Relaxed structures: CuInGe2O6

In CuInGe2O6, a fraction x of the Ge atoms was replaced by Si. Every composition used one cell of 10 atoms with 2 of these sites, and the atoms and the lattice relaxed.

CuInGe2O6 (R3), relaxed in SG4 (VASP):
{"group": "R3", "cell": {"a": 5.164, "c": 13.217}, "sites": [["Cu", "3a", 0, 0, 0.7432], ["Ge", "3a", 0, 0, 0.4973], ["Ge", "3a", 0, 0, 0.9972], ["In", "3a", 0, 0, 0.2203], ["O", "9b", 0.0069, 0.6102, 0.2566], ["O", "9b", 0.0119, 0.396, 0.7583]]}

CuInGe2O6 (R3), relaxed in HSE06 (our DFT code):
{"group": "R3", "cell": {"a": 5.132, "c": 13.12}, "sites": [["Cu", "3a", 0, 0, 0.2547], ["Ge", "3a", 0, 0, 0.0017], ["Ge", "3a", 0, 0, 0.5026], ["In", "3a", 0, 0, 0.779], ["O", "9b", 0.0636, 0.7262, 0.0779], ["O", "9b", 0.0737, 0.3445, 0.5752]]}

CuInGe2O6 (R3), relaxed in HISS (our DFT code):
{"group": "R3", "cell": {"a": 5.097, "c": 13.019}, "sites": [["Cu", "3a", 0, 0, 0.2548], ["Ge", "3a", 0, 0, 0.0013], ["Ge", "3a", 0, 0, 0.5025], ["In", "3a", 0, 0, 0.7781], ["O", "9b", 0.0638, 0.7272, 0.0782], ["O", "9b", 0.0762, 0.3443, 0.5753]]}

CuInSiGeO6 (R3), relaxed in PBEsol (our DFT code):
{"group": "R3", "cell": {"a": 5.071, "c": 12.779}, "sites": [["Cu", "3a", 0, 0, 0.745], ["Ge", "3a", 0, 0, 0.4968], ["In", "3a", 0, 0, 0.2286], ["O", "9b", 0.0195, 0.4088, 0.754], ["O", "9b", 0.0738, 0.7317, 0.5903], ["Si", "3a", 0, 0, 0.9997]]}

CuInSiGeO6 (R3), relaxed in SG4 (VASP):
{"group": "R3", "cell": {"a": 5.073, "c": 12.736}, "sites": [["Cu", "3a", 0, 0, 0.7456], ["Ge", "3a", 0, 0, 0.497], ["In", "3a", 0, 0, 0.2301], ["O", "9b", 0.0188, 0.4106, 0.7535], ["O", "9b", 0.0755, 0.7332, 0.5898], ["Si", "3a", 0, 0, 0]]}

CuInSiGeO6 (R3), relaxed in r2SCAN+rVV10 (our DFT code):
{"group": "R3", "cell": {"a": 5.051, "c": 12.655}, "sites": [["Cu", "3a", 0, 0, 0.2537], ["Ge", "3a", 0, 0, 0.5028], ["In", "3a", 0, 0, 0.769], ["O", "9b", 0.0088, 0.5991, 0.7441], ["O", "9b", 0.081, 0.3506, 0.5799], ["Si", "3a", 0, 0, 0.9998]]}

CuInSiGeO6 (R3), relaxed in HSE06 (our DFT code):
{"group": "R3", "cell": {"a": 5.049, "c": 12.689}, "sites": [["Cu", "3a", 0, 0, 0.2538], ["Ge", "3a", 0, 0, 0.5028], ["In", "3a", 0, 0, 0.771], ["O", "9b", 0.0088, 0.6, 0.744], ["O", "9b", 0.0853, 0.3505, 0.5794], ["Si", "3a", 0, 0, 0.9995]]}

CuInSiGeO6 (R3), relaxed in HISS (our DFT code):
{"group": "R3", "cell": {"a": 5.019, "c": 12.612}, "sites": [["Cu", "3a", 0, 0, 0.7461], ["Ge", "3a", 0, 0, 0.4974], ["In", "3a", 0, 0, 0.2296], ["O", "9b", 0.0165, 0.42, 0.7539], ["O", "9b", 0.0755, 0.7335, 0.5891], ["Si", "3a", 0, 0, 0.0007]]}

CuInSi2O6 (R32), relaxed in PBEsol (our DFT code):
{"group": "R32", "cell": {"a": 4.967, "c": 12.351}, "sites": [["Cu", "3b", 0, 0, 0.5], ["In", "3a", 0, 0, 0], ["O", "9d", 0, 0.5837, 0], ["O", "9e", 0, 0.4145, 0.5], ["Si", "6c", 0, 0, 0.2479]]}

CuInSi2O6 (R32), relaxed in SG4 (VASP):
{"group": "R32", "cell": {"a": 4.968, "c": 12.332}, "sites": [["Cu", "3a", 0, 0, 0], ["In", "3b", 0, 0, 0.5], ["O", "9d", 0, 0.4162, 0], ["O", "9e", 0, 0.5822, 0.5], ["Si", "6c", 0, 0, 0.2519]]}

CuInSi2O6 (R32), relaxed in HSE06 (our DFT code):
{"group": "R32", "cell": {"a": 4.953, "c": 12.313}, "sites": [["Cu", "3b", 0, 0, 0.5], ["In", "3a", 0, 0, 0], ["O", "9d", 0, 0.5844, 0], ["O", "9e", 0, 0.422, 0.5], ["Si", "6c", 0, 0, 0.2476]]}

CuInSi2O6 (R32), relaxed in HISS (our DFT code):
{"group": "R32", "cell": {"a": 4.927, "c": 12.256}, "sites": [["Cu", "3a", 0, 0, 0], ["In", "3b", 0, 0, 0.5], ["O", "9d", 0, 0.4228, 0], ["O", "9e", 0, 0.5849, 0.5], ["Si", "6c", 0, 0, 0.2524]]}
